Computed properties of SrCa2NAs (P4/mmm)

This crystal was derived from SrCa2NSb (P4/mmm) by replacing Sb by As.

How was it computed?
VASP relaxed the cell in HSE06, with PBE PAW potentials (N, Ca_sv, As, Sr_sv), a 520 eV cutoff, Gaussian smearing of 0.02 eV, 25% exact exchange screened at 0.2 1/Å, and energies, forces and stresses corrected to twice the k-points along each axis by r2SCAN's change. A copy was also relaxed with r2SCAN (VASP) and the machine-learned potential PET-MAD-S 1.6+D3(BJ).

Computing times, on virtual CPUs of a shared Intel Xeon server
Method | k-points | One run
HSE06 (VASP) | 5×5×5 | not given
r2SCAN (VASP) | 5×5×5 | not given
GLLB-SC (GPAW) | 5×5×5 | 54 s on 2 CPUs
HSE12 (VASP) | 3×3×3 | not given
PET-MAD-S 1.6+D3(BJ) | n/a | under 1 s on 1 CPU
One run is the wall time to compute the 5-atom cell from scratch, at fixed geometry with those k-points, plus any analysis of its bands, orbitals and charges, which differs between methods. Semilocal runs correct the energies, forces and stresses of HSE06 (VASP) for a coarse k-mesh, and a single run's time leaves them out.

A machine-learned potential finds that this structure, once disturbed, distorts and gains at least 15 meV per atom. A review of the runs doubts the band gap from GAM (VASP), as the k-points may have missed a band edge, or a crossing of bands.

Where are the atoms?
The crystal is tetragonal (P4/mmm). Its primitive cell in extended XYZ format, in Å:
5
Lattice="4.7756 0 0 0 4.7756 0 0 0 5.0676" pbc="T T T"
N 0 0 2.534
Ca 0 2.388 2.534
Ca 2.388 0 2.534
Sr 0 0 0
As 2.388 2.388 0

What does the calculation predict?
Property | HSE06 | r2SCAN | PET-MAD-S 1.6+D3(BJ)
Band gap (eV) | 1.05 | 0.65 | n/a
Formation energy (eV/atom) | −1.070 | −1.208 | −1.267
Volume per atom (Å³) | 23.11 | 23.16 | 22.59
Bulk modulus (GPa) | n/a | n/a | 62

In HSE06 the gap is direct; the valence edge is mainly N p; the conduction edge is mainly Ca d and Ca s. GLLB-SC in the program GPAW disagrees on the band gap, giving 1.75 eV. GAM typically makes a semiconductor's gap 0.7 eV too narrow. GAM in the program VASP disagrees on the band gap, giving 0.09 eV.

What is known of its stability?
At 0 K, PBEsol in the program Quantum ESPRESSO finds no imaginary vibration at the zone centre, though PET-MAD-S 1.6+D3(BJ) finds it unstable, with imaginary vibration in a supercell of 40 atoms (down to 73i cm⁻¹).